Relaxed structures: AlCu

One point defect at a time was put into AlCu: Al vacancy; Cu-on-Al antisite; N interstitial. The perfect cell has 32 atoms. Its lattice was held, and the atoms relaxed.

A neutral Cu-on-Al antisite in AlCu (R-3m), 32-atom cell, relaxed in PBE (VASP):
{"group": "R-3m", "cell": {"a": 11.13, "c": 12.367}, "sites": [["Al", "9e", 0, 0.5, 0], ["Al", "18f", 0, 0.245, 0], ["Al", "18h", 0.0841, 0.1682, 0.6655], ["Cu", "3a", 0, 0, 0], ["Cu", "3b", 0, 0, 0.5], ["Cu", "9d", 0, 0.5, 0.5], ["Cu", "18g", 0, 0.2515, 0.5], ["Cu", "18h", 0.0825, 0.165, 0.169]]}

A neutral N interstitial in AlCu (R-3m), 32-atom cell, relaxed in PBE (VASP):
{"group": "R3m", "cell": {"a": 11.13, "c": 12.367}, "sites": [["Al", "3a", 0, 0, 0.5013], ["Al", "9b", 0.0073, 0.5037, 0.4988], ["Al", "9b", 0.0903, 0.1806, 0.1638], ["Al", "9b", 0.1671, 0.0836, 0.8329], ["Al", "18c", 0.0021, 0.2515, 0.5024], ["Cu", "3a", 0, 0, 0.9913], ["Cu", "9b", 0.0815, 0.1631, 0.667], ["Cu", "9b", 0.1698, 0.3396, 0.3342], ["Cu", "9b", 0.1812, 0.0906, 0.3412], ["Cu", "18c", 0.0857, 0.4162, 0.6676], ["N", "3a", 0, 0, 0.2232]]}
